Crystal record: Si3C2Ge (C222)

The starting structure is that of SiC (F-43m), with 1/3 of the C replaced by Ge in one ordered arrangement.

How was it computed?
The geometry is from r2SCAN (VASP, 520 eV cutoff) under symmetry constraints. Values from PBEsol (GPAW) follow a separate relaxation.

Computing times, on virtual CPUs of a shared Intel Xeon server
Method | k-points | One run
r2SCAN (VASP) | 7×7×6 | not given
r2SCAN (GPAW) | 7×7×6 | 3.7 min on 8 CPUs
PBEsol (GPAW) | 7×7×6 | 4.4 min on 2 CPUs
One run is the wall time to compute the 12-atom cell from scratch, at fixed geometry with those k-points, plus any analysis of its bands, orbitals and charges, which differs between methods.

The formation energy's elemental references include diamond-cubic C. The density of states is a broadened average over interpolated bands, and can be 20% or more from the value at the Fermi level itself.

What does the calculation predict?
Method | Formation energy (eV/atom) | Volume per atom (Å³) | Density of states within 0.4 eV of E_F (states/eV per atom)
r2SCAN | n/a | 13.33 | 0.07
PBEsol | 0.219 | 13.33 | 0.13

It has no band gap in r2SCAN, and the states at the Fermi level are mainly Ge p, Si p and C p. The tight-binding model GFN1-xTB has no result, as it failed a test of convergence.

What is known of its stability?
At 0 K, the machine-learned potential PET-OMAD-S finds no imaginary vibration in a supercell of 24 atoms.

Where are the atoms?
The crystal is orthorhombic (C222). Its primitive cell in JSON:
{"lattice_angstrom": [[2.3676, -7.0784, 0.0], [2.3676, 7.0784, 0.0], [0.0, 0.0, 4.773]], "species": ["C", "C", "C", "C", "Si", "Si", "Si", "Si", "Si", "Si", "Ge", "Ge"], "fractional": [[0.843, 0.157, 0.0], [0.5, 0.5, 0.0], [0.0, 0.0, 0.5], [0.157, 0.843, 0.0], [0.8497, 0.702, 0.7617], [0.298, 0.1503, 0.2383], [0.5, 0.0, 0.8231], [0.702, 0.8497, 0.2383], [0.0, 0.5, 0.1769], [0.1503, 0.298, 0.7617], [0.3318, 0.6682, 0.5], [0.6682, 0.3318, 0.5]]}